Crystal record: Hf2ZrSSe5 (Cm)

Hf2ZrSSe5 was modelled from Hf3SSe5 (Cm; itself made from HfSe2 by substitution) by replacing 33.3% of the Hf by Zr in an ordered pattern.

Method
Structure relaxed by PBE+D3(BJ) in our DFT code. Also run on that structure: the hybrid HSE06@PBE (GPAW). Relaxed separately: the machine-learned potential PET-OMAD-S+D3(BJ) and r2SCAN+D3(BJ) (our DFT code).

Computing times, on virtual CPUs of a shared Intel Xeon (Granite Rapids) server
Method | k-points | One run
PBE+D3(BJ) (our DFT code) | 7×7×3 | 3.6 min on 1 CPU
r2SCAN+D3(BJ) (our DFT code) | 7×7×3 | 3 min on 2 CPUs
HSE06@PBE (GPAW) | 4×4×2 | not given
PET-OMAD-S+D3(BJ) | n/a | under 1 s on 1 CPU
One run is the wall time to compute the 9-atom cell from scratch, at fixed geometry with those k-points, plus any analysis of its bands, orbitals and charges, which differs between methods.

The formation energy's elemental references include the S8 molecule.

Structure
The crystal is monoclinic (Cm). Its primitive cell in extended XYZ format, in Å:
9
Lattice="0 -3.7093 0 -6.8316 1.8546 -0.1216 2.4688 0 -8.4507" pbc="T T T"
S -0.658 0 -4.458
Se -1.943 -1.855 -7.377
Se -2.381 0 -1.209
Se -5.888 0 -1.829
Se -3.839 -1.855 -4.051
Se 1.553 -1.855 -6.755
Zr -6.826 -1.855 -0.126
Hf -1.428 -1.855 -2.899
Hf -2.871 0 -5.706

Zr has 6 Se at 2.67 to 2.70 Å.

Properties
Property | PBE+D3(BJ) | HSE06@PBE | PET-OMAD-S+D3(BJ) | r2SCAN+D3(BJ)
Band gap (eV) | 0.28 | 1.08 | n/a | 0.80
Formation energy (eV/atom) | −1.392 | n/a | −1.377 | n/a
Volume per atom (Å³) | 23.92 | n/a | 22.19 | 24.90
Bulk modulus (GPa) | 36 | n/a | 44 | 35
Shear modulus (GPa) | 27 | n/a | 33 | 24

Stability
At 0 K, PBE+D3(BJ) finds no imaginary vibration at the zone centre.